Relaxed structures: CdMnTe2

Films of CdMnTe2 with (11-20) faces were cut to different thicknesses. Each has the bulk's composition, and bare surfaces. The in-plane lattice was held at the bulk's, and all atoms relaxed.

The (11-20) surface of CdMnTe2 (P-3m1), 4.2 Å film, spin-polarized, relaxed in PBE (VASP):
8
Lattice="6.8904 0 0 0 7.3451 0 0 0 15.1214" pbc="T T F"
Te 5.064 1.836 6.111
Te 1.827 5.509 6.111
Cd 0 0 7.56
Mn 3.445 0 7.56
Cd 0 3.673 7.561
Mn 3.445 3.673 7.561
Te 1.827 1.836 9.01
Te 5.064 5.509 9.01

The (11-20) surface of CdMnTe2 (P-3m1), 6.4 Å film, spin-polarized, relaxed in PBE (VASP):
12
Lattice="6.8904 0 0 0 7.3451 0 0 0 17.2427" pbc="T T F"
Te 5.064 1.582 6.203
Te 1.827 5.763 6.203
Cd 0 3.673 6.554
Mn 3.445 3.673 6.829
Cd 0 0 8.621
Mn 3.445 0 8.621
Te 1.853 2.224 8.621
Te 5.037 5.122 8.621
Mn 3.445 3.673 10.414
Cd 0 3.673 10.689
Te 5.064 1.582 11.04
Te 1.827 5.763 11.04

The (11-20) surface of CdMnTe2 (P-3m1), 8.5 Å film, spin-polarized, relaxed in PBE (VASP):
16
Lattice="6.8904 0 0 0 7.3451 0 0 0 19.3641" pbc="T T F"
Te 5.048 1.836 5.559
Te 1.843 5.509 5.559
Cd 0 0 6.992
Mn 3.445 0 7.025
Cd 0 3.673 6.992
Mn 3.445 3.673 7.025
Te 1.811 1.836 8.452
Te 5.079 5.509 8.452
Te 5.079 1.836 10.912
Te 1.811 5.509 10.912
Mn 3.445 0 12.339
Mn 3.445 3.673 12.339
Cd 0 0 12.372
Cd 0 3.673 12.372
Te 1.843 1.836 13.805
Te 5.048 5.509 13.805
